Sr3Al2As4 (C2/m)

Sr3Al2As4 was modelled from Sr3Ga2As4 (C2/m) by replacing Ga by Al.

Method
We optimised the atoms and lattice with plane-wave r2SCAN in VASP, keeping the symmetry. We then ran the hybrid HSE06 (VASP) on the result. For comparison we relaxed it with PBEsol (VASP) and the machine-learned potential PET-OMat-S.

Computing times, on virtual CPUs of a shared Intel Xeon server
Method | k-points | One run
r2SCAN (VASP) | 7×7×7 | not given
r2SCAN (GPAW) | 7×7×7 | 10 min on 8 CPUs
PBEsol (VASP) | 7×7×7 | not given
rMS-RPBEl (VASP) | 7×7×7 | not given
HSE06 (VASP) | 8×8×8 | not given
PET-OMat-S | n/a | under 1 s on 1 CPU
One run is the wall time to compute the 9-atom cell from scratch, at fixed geometry with those k-points, plus any analysis of its bands, orbitals and charges, which differs between methods. HSE06 (VASP) takes its exact exchange from every second k-point along each axis.

Structure
The crystal is monoclinic (C2/m). Its primitive cell in fractional coordinates:
a, b, c = 4.223, 7.446, 8.486 Å; α, β, γ = 78.75°, 104.41°, 106.47°
Al 0.6941 0.0371 0.3511
Al 0.3059 0.9629 0.6489
As 0.8969 0.1821 0.6118
As 0.1031 0.8179 0.3882
As 0.6893 0.2673 0.1113
As 0.3107 0.7327 0.8887
Sr 0 0 0
Sr 0.6219 0.4835 0.7603
Sr 0.3781 0.5165 0.2397

Al has 4 As at 2.39 to 2.62 Å.

Stability
At 0 K, PET-OMat-S finds no imaginary vibration in a supercell of 18 atoms.

Properties
Property | Method and value
Band gap (eV) | r2SCAN gives 0.48, HSE06 gives 0.76, PBEsol gives 0.00
Formation energy (eV/atom) | r2SCAN gives −1.110, PBEsol gives −0.908, PET-OMat-S gives −0.908
Volume per atom (Å³) | r2SCAN gives 27.29, PBEsol gives 25.89, PET-OMat-S gives 27.41
Bulk modulus (GPa) | PET-OMat-S gives 36
Harmonic-mean electron mass (m_e) | r2SCAN gives 0.341
Harmonic-mean hole mass (m_e) | r2SCAN gives 0.48

In r2SCAN the gap is indirect; the valence edge is mainly As p.